Relaxed structures: La2Zr2O7

A uniaxial stress strained La2Zr2O7 along [111]. Positive strain is tensile. The atoms and the rest of the lattice relaxed, so that the only stress is the imposed one.

La2Zr2O7 (Fd-3m), -1% uniaxial strain along [111], relaxed in PBEsol (VASP):
{"group": "R-3m", "cell": {"a": 7.614, "c": 18.414}, "sites": [["La", "3b", 0, 0, 0.5], ["La", "9e", 0, 0.5, 0], ["O", "6c", 0, 0, 0.3744], ["O", "18h", 0.0556, 0.5278, 0.6114], ["O", "18h", 0.0562, 0.5281, 0.8609], ["Zr", "3a", 0, 0, 0], ["Zr", "9d", 0, 0.5, 0.5]]}

La2Zr2O7 (Fd-3m), -0.5% uniaxial strain along [111], relaxed in PBEsol (VASP):
{"group": "R-3m", "cell": {"a": 7.603, "c": 18.507}, "sites": [["La", "3b", 0, 0, 0.5], ["La", "9e", 0, 0.5, 0], ["O", "6c", 0, 0, 0.3747], ["O", "18h", 0.0558, 0.5279, 0.6112], ["O", "18h", 0.0561, 0.528, 0.8609], ["Zr", "3a", 0, 0, 0], ["Zr", "9d", 0, 0.5, 0.5]]}

La2Zr2O7 (Fd-3m), +0.5% uniaxial strain along [111], relaxed in PBEsol (VASP):
{"group": "R-3m", "cell": {"a": 7.583, "c": 18.693}, "sites": [["La", "3b", 0, 0, 0.5], ["La", "9e", 0, 0.5, 0], ["O", "6c", 0, 0, 0.3753], ["O", "18h", 0.0559, 0.5279, 0.8611], ["O", "18h", 0.0561, 0.5281, 0.6108], ["Zr", "3a", 0, 0, 0], ["Zr", "9d", 0, 0.5, 0.5]]}

La2Zr2O7 (Fd-3m), +1% uniaxial strain along [111], relaxed in PBEsol (VASP):
{"group": "R-3m", "cell": {"a": 7.573, "c": 18.786}, "sites": [["La", "3a", 0, 0, 0], ["La", "9d", 0, 0.5, 0.5], ["O", "6c", 0, 0, 0.1245], ["O", "18h", 0.0558, 0.5279, 0.3611], ["O", "18h", 0.0562, 0.5281, 0.1106], ["Zr", "3b", 0, 0, 0.5], ["Zr", "9e", 0, 0.5, 0]]}

La2Zr2O7 (Fd-3m), +1% uniaxial strain along [111], other dimensions held, relaxed in PBEsol (VASP):
{"group": "R-3m", "cell": {"a": 7.593, "c": 18.786}, "sites": [["La", "3b", 0, 0, 0.5], ["La", "9e", 0, 0.5, 0], ["O", "6c", 0, 0, 0.3754], ["O", "18h", 0.0561, 0.5281, 0.861], ["O", "18h", 0.0564, 0.5282, 0.6107], ["Zr", "3a", 0, 0, 0], ["Zr", "9d", 0, 0.5, 0.5]]}
